Relaxed structures: WMoSSe3

One point defect at a time was put into strained WMoSSe3: Mo vacancy; W vacancy; Se-on-W antisite. The perfect cell has 24 atoms. Its lattice was held, and the atoms relaxed.

A neutral Mo vacancy in WMoSSe3 (P3m1), under -2% of biaxial strain in the (0001) plane, 24-atom cell, relaxed in PBE+D3(BJ) (VASP):
{"group": "P3m1", "cell": {"a": 6.361, "c": 12.7}, "sites": [["Mo", "3d", 0.1636, 0.3271, 0.2528], ["S", "1c", "2/3", "1/3", 0.6206], ["S", "3d", 0.1669, 0.3338, 0.6202], ["Se", "1a", 0, 0, 0.1167], ["Se", "1a", 0, 0, 0.3892], ["Se", "1c", "2/3", "1/3", 0.8793], ["Se", "3d", 0.1667, 0.3334, 0.8795], ["Se", "3d", 0.5073, 0.0145, 0.1215], ["Se", "3d", 0.5083, 0.0166, 0.3831], ["W", "1a", 0, 0, 0.7425], ["W", "3d", 0, 0.5, 0.7427]]}

A neutral W vacancy in WMoSSe3 (P3m1), under -2% of biaxial strain in the (0001) plane, 24-atom cell, spin-polarized, relaxed in PBE+D3(BJ) (VASP):
{"group": "P3m1", "cell": {"a": 6.361, "c": 12.7}, "sites": [["Mo", "1c", "2/3", "1/3", 0.255], ["Mo", "3d", 0.1667, 0.3335, 0.2541], ["S", "1c", "2/3", "1/3", 0.619], ["S", "3d", 0.1605, 0.321, 0.6235], ["Se", "1a", 0, 0, 0.1194], ["Se", "1a", 0, 0, 0.3886], ["Se", "1c", "2/3", "1/3", 0.8698], ["Se", "3d", 0.001, 0.5005, 0.3894], ["Se", "3d", 0.1662, 0.3323, 0.8794], ["Se", "3d", 0.5005, 0.0011, 0.1194], ["W", "3d", 0.0108, 0.5054, 0.736]]}

A neutral Se-on-W antisite in WMoSSe3 (P3m1), under -2% of biaxial strain in the (0001) plane, 24-atom cell, spin-polarized, relaxed in PBE+D3(BJ) (VASP):
24
Lattice="-3.1803 -5.5084 0 -3.1803 5.5084 0 0 0 -12.6998" pbc="T T T"
Se -1.599 -2.749 -11.166
Se -6.277 -0.02 -11.229
Se -3.282 -0.02 -11.229
Se -1.599 2.691 -11.153
W -3.114 -3.698 -9.435
W -4.779 -0.995 -9.428
Se -1.599 -0.311 -9.366
W -3.264 1.81 -9.435
S -1.599 -2.756 -7.911
S -1.599 2.701 -7.893
S -6.242 -0.011 -7.801
S -3.316 -0.011 -7.801
Se -3.186 -3.696 -4.932
Se -4.779 -0.945 -4.926
Se -1.599 -0.943 -4.928
Se -3.192 1.813 -4.932
Mo -3.189 -0.023 -3.217
Mo -4.779 2.729 -3.216
Mo -1.599 2.724 -3.217
Mo -3.189 5.485 -3.217
Se -3.188 -3.698 -1.502
Se -4.779 -0.945 -1.507
Se -1.599 -0.942 -1.508
Se -3.19 1.811 -1.502
